Relaxed structures: InGa2AlO6

In InGa2AlO6, one In atom in 4 was replaced by Zn, Hg or Pb. All runs used one cell of 40 atoms, in which the atoms and the lattice relaxed.

Zn substituting for In in InGa2AlO6 (R3), 1 in 4, spin-polarized, relaxed in PBE (VASP):
{"group": "R3", "cell": {"a": 10.204, "c": 13.738}, "sites": [["Al", "3a", 0, 0, 0.6561], ["Al", "9b", 0.0026, 0.5012, 0.6504], ["Ga", "3a", 0, 0, 0.1425], ["Ga", "3a", 0, 0, 0.3549], ["Ga", "9b", 0.1676, 0.8323, 0.6864], ["Ga", "9b", 0.1701, 0.8298, 0.4766], ["In", "9b", 0.1673, 0.3348, 0.1992], ["O", "9b", 0.0167, 0.3382, 0.0765], ["O", "9b", 0.0177, 0.8389, 0.0776], ["O", "9b", 0.0298, 0.674, 0.5847], ["O", "9b", 0.0308, 0.1745, 0.5857], ["O", "9b", 0.1502, 0.4758, 0.5834], ["O", "9b", 0.1529, 0.1504, 0.744], ["O", "9b", 0.1592, 0.6763, 0.0773], ["O", "9b", 0.1601, 0.0233, 0.2514], ["Zn", "3a", 0, 0, 0.8668]]}

Hg substituting for In in InGa2AlO6 (R3), 1 in 4, spin-polarized, relaxed in PBE (VASP):
{"group": "R3", "cell": {"a": 10.274, "c": 13.805}, "sites": [["Al", "3a", 0, 0, 0.6534], ["Al", "9b", 0.1671, 0.8314, 0.9856], ["Ga", "3a", 0, 0, 0.1418], ["Ga", "3a", 0, 0, 0.3532], ["Ga", "9b", 0.1659, 0.8323, 0.4758], ["Ga", "9b", 0.1664, 0.3338, 0.6869], ["Hg", "3a", 0, 0, 0.8736], ["In", "9b", 0.1664, 0.334, 0.2003], ["O", "9b", 0.0173, 0.3397, 0.0784], ["O", "9b", 0.0176, 0.8391, 0.0765], ["O", "9b", 0.0302, 0.1724, 0.5844], ["O", "9b", 0.0303, 0.6732, 0.5838], ["O", "9b", 0.1337, 0.4586, 0.5861], ["O", "9b", 0.158, 0.022, 0.2515], ["O", "9b", 0.1595, 0.1525, 0.7398], ["O", "9b", 0.1617, 0.6788, 0.0769]]}

Pb substituting for In in InGa2AlO6 (R3), 1 in 4, spin-polarized, relaxed in PBE (VASP):
{"group": "R3", "cell": {"a": 10.302, "c": 13.809}, "sites": [["Al", "3a", 0, 0, 0.6521], ["Al", "9b", 0.1684, 0.831, 0.9858], ["Ga", "3a", 0, 0, 0.1423], ["Ga", "3a", 0, 0, 0.3527], ["Ga", "9b", 0.0021, 0.5005, 0.3535], ["Ga", "9b", 0.0024, 0.5019, 0.1417], ["In", "9b", 0.1662, 0.334, 0.2006], ["O", "9b", 0.0168, 0.8392, 0.0754], ["O", "9b", 0.0183, 0.3403, 0.0783], ["O", "9b", 0.03, 0.1717, 0.5844], ["O", "9b", 0.0304, 0.6731, 0.5837], ["O", "9b", 0.1292, 0.4545, 0.5857], ["O", "9b", 0.157, 0.0213, 0.2514], ["O", "9b", 0.1583, 0.151, 0.7415], ["O", "9b", 0.1624, 0.6793, 0.0766], ["Pb", "3a", 0, 0, 0.8774]]}
